Relaxed structures: BiVO4

In BiVO4, every Bi atom was replaced by P, Sc or As. Each began in the structure of BiVO4, and the atoms and the lattice relaxed within its symmetry.

PVO4 (I41/amd), spin-polarized, unstable to distortion according to a learned potential, relaxed in r2SCAN (VASP):
{"group": "I4_1/amd", "origin": 2, "cell": {"a": 6.391, "c": 5.756}, "sites": [["O", "16h", 0, 0.0668, 0.2023], ["P", "4b", 0, 0.25, 0.375], ["V", "4a", 0, 0.25, 0.875]]}

PVO4 (I41/amd), spin-polarized, unstable to distortion according to a learned potential, relaxed in PBEsol (VASP):
{"group": "I4_1/amd", "origin": 2, "cell": {"a": 6.363, "c": 5.751}, "sites": [["O", "16h", 0, 0.0656, 0.1996], ["P", "4b", 0, 0.25, 0.375], ["V", "4a", 0, 0.25, 0.875]]}

PVO4 (I41/amd), spin-polarized, unstable to distortion according to a learned potential, relaxed in LDA (GPAW):
{"group": "I4_1/amd", "origin": 2, "cell": {"a": 6.299, "c": 5.723}, "sites": [["O", "16h", 0, 0.0642, 0.1984], ["P", "4b", 0, 0.25, 0.375], ["V", "4a", 0, 0.25, 0.875]]}

ScVO4 (I41/amd), relaxed in LDA (GPAW):
{"group": "I4_1/amd", "origin": 2, "cell": {"a": 6.687, "c": 5.992}, "sites": [["O", "16h", 0, 0.0565, 0.696], ["Sc", "4b", 0, 0.25, 0.375], ["V", "4a", 0, 0.25, 0.875]]}

AsVO4 (I41/amd), unstable to distortion according to a learned potential, relaxed in LDA (GPAW):
{"group": "I4_1/amd", "origin": 2, "cell": {"a": 6.699, "c": 6.138}, "sites": [["As", "4b", 0, 0.25, 0.375], ["O", "16h", 0, 0.0558, 0.6989], ["V", "4a", 0, 0.25, 0.875]]}
